Relaxed structures: PdTe2

In PdTe2, one Te atom in 18 was replaced by P or Br. All runs used one cell of 27 atoms, in which the atoms and the lattice relaxed.

P substituting for Te in PdTe2 (P-3m1), 1 in 18, relaxed in r2SCAN (VASP):
{"group": "R3m", "cell": {"a": 12.138, "c": 15.623}, "sites": [["P", "3a", 0, 0, 0.9503], ["Pd", "9b", 0.107, 0.214, 0.8886], ["Pd", "9b", 0.1101, 0.5551, 0.2235], ["Pd", "9b", 0.1108, 0.5554, 0.8912], ["Te", "3a", 0, 0, 0.3106], ["Te", "3a", 0, 0, 0.6439], ["Te", "9b", 0.2214, 0.4429, 0.1358], ["Te", "9b", 0.2216, 0.1108, 0.8008], ["Te", "9b", 0.2219, 0.111, 0.1343], ["Te", "18c", 0.0003, 0.3293, 0.9787]]}

P substituting for Te in PdTe2 (P-3m1), 1 in 18, relaxed in PBEsol (VASP):
{"group": "R3m", "cell": {"a": 12.048, "c": 15.135}, "sites": [["P", "3a", 0, 0, 0.9553], ["Pd", "9b", 0.1073, 0.2145, 0.8897], ["Pd", "9b", 0.1104, 0.5552, 0.2231], ["Pd", "9b", 0.1108, 0.5554, 0.8908], ["Te", "3a", 0, 0, 0.3122], ["Te", "3a", 0, 0, 0.6453], ["Te", "9b", 0.2215, 0.443, 0.1337], ["Te", "9b", 0.2215, 0.1108, 0.7994], ["Te", "9b", 0.2218, 0.1109, 0.1324], ["Te", "18c", 0.0002, 0.33, 0.98]]}

Br substituting for Te in PdTe2 (P-3m1), 1 in 18, relaxed in r2SCAN (VASP):
{"group": "R3m", "cell": {"a": 12.18, "c": 15.823}, "sites": [["Br", "3a", 0, 0, 0.9811], ["Pd", "9b", 0.11, 0.555, 0.5546], ["Pd", "9b", 0.1108, 0.2217, 0.5547], ["Pd", "9b", 0.111, 0.222, 0.2226], ["Te", "3a", 0, 0, 0.3106], ["Te", "3a", 0, 0, 0.6429], ["Te", "9b", 0.2204, 0.4408, 0.8052], ["Te", "9b", 0.2218, 0.4435, 0.4671], ["Te", "9b", 0.222, 0.444, 0.1345], ["Te", "18c", 0.0015, 0.3345, 0.6415]]}

Br substituting for Te in PdTe2 (P-3m1), 1 in 18, relaxed in PBEsol (VASP):
{"group": "R3m", "cell": {"a": 12.087, "c": 15.247}, "sites": [["Br", "3a", 0, 0, 0.9822], ["Pd", "9b", 0.1107, 0.2214, 0.5547], ["Pd", "9b", 0.1109, 0.2219, 0.8889], ["Pd", "9b", 0.1111, 0.2222, 0.222], ["Te", "3a", 0, 0, 0.3112], ["Te", "3a", 0, 0, 0.6451], ["Te", "9b", 0.2198, 0.4396, 0.8022], ["Te", "9b", 0.2217, 0.4435, 0.1318], ["Te", "9b", 0.2218, 0.4436, 0.4655], ["Te", "18c", 0.0012, 0.334, 0.6443]]}
